Relaxed structures: C10H8N2S2

In C10H8N2S2, every S atom was replaced by O, Se or Te. Each began in the structure of C10H8N2S2, and the atoms and the lattice relaxed within its symmetry.

C10H8N2S2 (P21/c), relaxed in rVV10:
{"group": "P2_1/c", "cell": {"a": 8.14, "b": 6.459, "c": 9.574, "beta": 113.11}, "sites": [["C", "4e", 0.0872, 0.1449, 0.1818], ["C", "4e", 0.2109, 0.2355, 0.6311], ["C", "4e", 0.3816, 0.5399, 0.0672], ["C", "4e", 0.4122, 0.1681, 0.5323], ["C", "4e", 0.4667, 0.7097, 0.0355], ["H", "4e", 0.0477, 0.6361, 0.409], ["H", "4e", 0.0753, 0.2171, 0.2811], ["H", "4e", 0.1381, 0.5134, 0.7114], ["H", "4e", 0.4399, 0.6323, 0.5608], ["N", "4e", 0.3126, 0.1826, 0.0691], ["S", "4e", 0.2274, 0.5375, 0.1526]]}

C10H8N2O2 (P21/c), relaxed in rVV10:
{"group": "P2_1/c", "cell": {"a": 7.391, "b": 6.708, "c": 9.064, "beta": 108.92}, "sites": [["C", "4e", 0.0629, 0.1666, 0.1903], ["C", "4e", 0.2057, 0.2409, 0.6285], ["C", "4e", 0.3638, 0.5061, 0.0688], ["C", "4e", 0.4255, 0.1791, 0.5272], ["C", "4e", 0.4329, 0.6913, 0.0448], ["H", "4e", 0.0615, 0.241, 0.2975], ["H", "4e", 0.0825, 0.674, 0.3943], ["H", "4e", 0.1006, 0.0096, 0.216], ["H", "4e", 0.3859, 0.6658, 0.577], ["N", "4e", 0.3203, 0.1689, 0.0673], ["O", "4e", 0.222, 0.0342, 0.6345]]}

C10H8N2Se2 (P21/c), relaxed in rVV10:
{"group": "P2_1/c", "cell": {"a": 8.91, "b": 6.508, "c": 8.887, "beta": 108.98}, "sites": [["C", "4e", 0.1002, 0.1343, 0.1838], ["C", "4e", 0.2156, 0.2407, 0.6332], ["C", "4e", 0.3841, 0.5458, 0.0661], ["C", "4e", 0.4133, 0.163, 0.5352], ["C", "4e", 0.4682, 0.7094, 0.0319], ["H", "4e", 0.0222, 0.6627, 0.3946], ["H", "4e", 0.1054, 0.174, 0.3056], ["H", "4e", 0.1275, 0.5296, 0.6795], ["H", "4e", 0.4432, 0.6321, 0.5557], ["N", "4e", 0.319, 0.1875, 0.0728], ["Se", "4e", 0.219, 0.5564, 0.1577]]}

C10H8N2Se2 (P21/c), held on the lattice of C10H8N2S2, relaxed in rVV10:
{"group": "P2_1/c", "cell": {"a": 8.128, "b": 6.457, "c": 9.595, "beta": 113.18}, "sites": [["C", "4e", 0.0873, 0.128, 0.1822], ["C", "4e", 0.2083, 0.2449, 0.6339], ["C", "4e", 0.3851, 0.544, 0.0697], ["C", "4e", 0.4091, 0.1651, 0.5334], ["C", "4e", 0.4727, 0.7097, 0.0366], ["H", "4e", 0.051, 0.6322, 0.4039], ["H", "4e", 0.0858, 0.1863, 0.289], ["H", "4e", 0.1328, 0.5336, 0.698], ["H", "4e", 0.45, 0.6313, 0.5628], ["N", "4e", 0.3095, 0.1838, 0.0689], ["Se", "4e", 0.2236, 0.5517, 0.1677]]}
